Relaxed structures: CdBiS2Br

In CdBiS2Br, every Bi atom was replaced by As or Sb. Each began in the structure of CdBiS2Br, and the atoms and the lattice relaxed within its symmetry.

CdBiS2Br (C2/m), relaxed in AM05 (VASP):
{"group": "C2/m", "cell": {"a": 13.02, "b": 4.011, "c": 9.511, "beta": 91.63}, "sites": [["Bi", "4i", 0.2195, 0.5, 0.8046], ["Br", "4i", 0.1386, 0.5, 0.4305], ["Cd", "2a", 0, 0, 0], ["Cd", "2c", 0, 0, 0.5], ["S", "4i", 0.0819, 0, 0.7568], ["S", "4i", 0.1446, 0.5, 0.0552]]}

CdBiS2Br (C2/m), relaxed in r2SCAN+D4 (our DFT code):
{"group": "C2/m", "cell": {"a": 12.972, "b": 4.015, "c": 9.579, "beta": 91.48}, "sites": [["Bi", "4i", 0.2186, 0.5, 0.804], ["Br", "4i", 0.1389, 0.5, 0.4291], ["Cd", "2a", 0, 0, 0], ["Cd", "2c", 0, 0, 0.5], ["S", "4i", 0.0812, 0, 0.7553], ["S", "4i", 0.1438, 0.5, 0.0538]]}

CdBiS2Br (C2/m), relaxed in rMS-RPBEl (VASP):
{"group": "C2/m", "cell": {"a": 13.389, "b": 4.05, "c": 9.916, "beta": 91.61}, "sites": [["Bi", "4i", 0.2136, 0.5, 0.8146], ["Br", "4i", 0.133, 0.5, 0.4326], ["Cd", "2a", 0, 0, 0], ["Cd", "2c", 0, 0, 0.5], ["S", "4i", 0.0816, 0, 0.7626], ["S", "4i", 0.1444, 0.5, 0.0556]]}

CdBiS2Br (C2/m), relaxed in LDA (CP2K):
{"group": "C2/m", "cell": {"a": 12.849, "b": 3.995, "c": 9.328, "beta": 91.81}, "sites": [["Bi", "4i", 0.222, 0.5, 0.7997], ["Br", "4i", 0.1417, 0.5, 0.4302], ["Cd", "2a", 0, 0, 0], ["Cd", "2c", 0, 0, 0.5], ["S", "4i", 0.0813, 0, 0.7543], ["S", "4i", 0.144, 0.5, 0.0557]]}

CdAsS2Br (C2/m), relaxed in PBEsol (our DFT code):
{"group": "C2/m", "cell": {"a": 12.775, "b": 3.755, "c": 9.46, "beta": 91.45}, "sites": [["As", "4i", 0.2124, 0.5, 0.8291], ["Br", "4i", 0.1342, 0.5, 0.4075], ["Cd", "2a", 0, 0, 0], ["Cd", "2c", 0, 0, 0.5], ["S", "4i", 0.0945, 0, 0.7637], ["S", "4i", 0.1513, 0.5, 0.0551]]}

CdAsS2Br (C2/m), relaxed in AM05 (VASP):
{"group": "C2/m", "cell": {"a": 12.925, "b": 3.759, "c": 9.677, "beta": 91.64}, "sites": [["As", "4i", 0.2095, 0.5, 0.8341], ["Br", "4i", 0.1309, 0.5, 0.4087], ["Cd", "2a", 0, 0, 0], ["Cd", "2c", 0, 0, 0.5], ["S", "4i", 0.0944, 0, 0.768], ["S", "4i", 0.151, 0.5, 0.0541]]}

CdAsS2Br (C2/m), relaxed in r2SCAN+D4 (our DFT code):
{"group": "C2/m", "cell": {"a": 12.92, "b": 3.76, "c": 9.696, "beta": 91.53}, "sites": [["As", "4i", 0.2065, 0.5, 0.831], ["Br", "4i", 0.1324, 0.5, 0.4087], ["Cd", "2a", 0, 0, 0], ["Cd", "2c", 0, 0, 0.5], ["S", "4i", 0.0937, 0, 0.763], ["S", "4i", 0.1481, 0.5, 0.0498]]}

CdAsS2Br (C2/m), relaxed in rMS-RPBEl (VASP) (doubtful: it relaxed to a cell whose proportions differ from the given one's by over 8%):
{"group": "C2/m", "cell": {"a": 13.615, "b": 3.751, "c": 11.015, "beta": 92.4}, "sites": [["As", "4i", 0.1942, 0.5, 0.8519], ["Br", "4i", 0.123, 0.5, 0.4216], ["Cd", "2a", 0, 0, 0], ["Cd", "2c", 0, 0, 0.5], ["S", "4i", 0.09, 0, 0.7843], ["S", "4i", 0.1445, 0.5, 0.0441]]}

CdAsS2Br (C2/m), relaxed in LDA (CP2K):
{"group": "C2/m", "cell": {"a": 12.675, "b": 3.752, "c": 9.26, "beta": 91.52}, "sites": [["As", "4i", 0.2148, 0.5, 0.8264], ["Br", "4i", 0.1379, 0.5, 0.4091], ["Cd", "2a", 0, 0, 0], ["Cd", "2c", 0, 0, 0.5], ["S", "4i", 0.0946, 0, 0.7619], ["S", "4i", 0.1523, 0.5, 0.0578]]}

CdSbS2Br (C2/m), relaxed in AM05 (VASP):
{"group": "C2/m", "cell": {"a": 12.979, "b": 3.926, "c": 9.627, "beta": 91.44}, "sites": [["Br", "4i", 0.1351, 0.5, 0.4252], ["Cd", "2a", 0, 0, 0], ["Cd", "2c", 0, 0, 0.5], ["S", "4i", 0.0854, 0, 0.7617], ["S", "4i", 0.1472, 0.5, 0.0532], ["Sb", "4i", 0.2162, 0.5, 0.814]]}
